Crystal record: BeHgGe2As4 (Aem2)

BeHgGe2As4 was built from BeZnGe2As4 (I-42m) by replacing Zn by Hg, then rearranging the Be and Ge atoms into a pattern of space group Aem2.

The geometry is from r2SCAN (VASP, 500 eV cutoff) under symmetry constraints. Single-point runs followed with the hybrid HSE06 (VASP). Values from PBEsol (GPAW) follow a separate relaxation.

Computing times, on virtual CPUs of a shared AMD EPYC server
Method | k-points | One run
r2SCAN (VASP) | 5×5×4 | not given
r2SCAN (GPAW) | 5×5×4 | 17 min on 8 CPUs
PBEsol (GPAW) | 5×5×4 | 2.9 min on 6 CPUs
HSE06 (VASP) | 3×3×2 | not given
One run is the wall time to compute the 16-atom cell from scratch, at fixed geometry with those k-points, plus any analysis of its bands, orbitals and charges, which differs between methods.

Spin-orbit coupling is left out of the properties listed below, though the crystal holds Hg.

data_BeHgGe2As4
_symmetry_space_group_name_H-M 'Aem2'
_symmetry_Int_Tables_number 39
_cell_length_a 8.038
_cell_length_b 8.043
_cell_length_c 11.162
_cell_angle_alpha 90
_cell_angle_beta 90
_cell_angle_gamma 90
loop_
_atom_site_label
_atom_site_fract_x
_atom_site_fract_y
_atom_site_fract_z
Ge1 0.7435 0.25 0.2516
Hg1 0.2758 0.25 0.2495
Be1 0.5 0 0.4891
Ge2 0 0 0.0081
As1 0.7336 0.0133 0.1149
As2 0.5215 0.25 0.3967
As3 0.0034 0.25 0.8751

Be has 4 As at 2.27 to 2.35 Å; Hg has 4 As at 2.57 to 2.65 Å; Ge has 4 As at 2.41 to 2.50 Å.

Property | r2SCAN | HSE06 | PBEsol
Band gap (eV) | 0.19 | 0.57 | 0.00
Formation energy (eV/atom) | −0.071 | n/a | −0.019
Volume per atom (Å³) | 22.55 | n/a | 22.40

The r2SCAN gap is so narrow that the bands may be crossed or inverted.

At 0 K, the machine-learned potential PET-OMAD-S finds no imaginary vibration in a supercell of 64 atoms. In r2SCAN another ordering, of space group Fmm2, lies 11 meV/atom lower.